Relaxed structures: Sc2O3

A uniaxial stress strained Sc2O3 along [11-20]. Positive strain is tensile. The atoms and the rest of the lattice relaxed, so that the only stress is the imposed one.

Sc2O3 (P-3m1), +1.2% uniaxial strain along [11-20], relaxed in PBEsol (VASP):
{"group": "C2/m", "cell": {"a": 5.764, "b": 3.402, "c": 5.547, "beta": 90.96}, "sites": [["O", "2a", 0, 0, 0], ["O", "4i", 0.1673, 0.5, 0.3528], ["Sc", "4i", 0.1717, 0.5, 0.751]]}

Sc2O3 (P-3m1), +2.4% uniaxial strain along [11-20], relaxed in PBEsol (VASP):
{"group": "C2/m", "cell": {"a": 5.716, "b": 3.443, "c": 5.544, "beta": 91.8}, "sites": [["O", "2a", 0, 0, 0], ["O", "4i", 0.1681, 0.5, 0.3527], ["Sc", "4i", 0.176, 0.5, 0.7504]]}

Sc2O3 (P-3m1), +3.6% uniaxial strain along [11-20], relaxed in PBEsol (VASP):
{"group": "C2/m", "cell": {"a": 5.676, "b": 3.483, "c": 5.539, "beta": 92.53}, "sites": [["O", "2a", 0, 0, 0], ["O", "4i", 0.169, 0.5, 0.3527], ["Sc", "4i", 0.1797, 0.5, 0.7495]]}

Sc2O3 (P-3m1), +3.6% uniaxial strain along [11-20], other dimensions held, relaxed in PBEsol (VASP):
{"group": "C2/m", "cell": {"a": 5.823, "b": 3.483, "c": 5.55, "beta": 90.0}, "sites": [["O", "2a", 0, 0, 0], ["O", "4i", 0.1681, 0.5, 0.3522], ["Sc", "4i", 0.1715, 0.5, 0.7486]]}
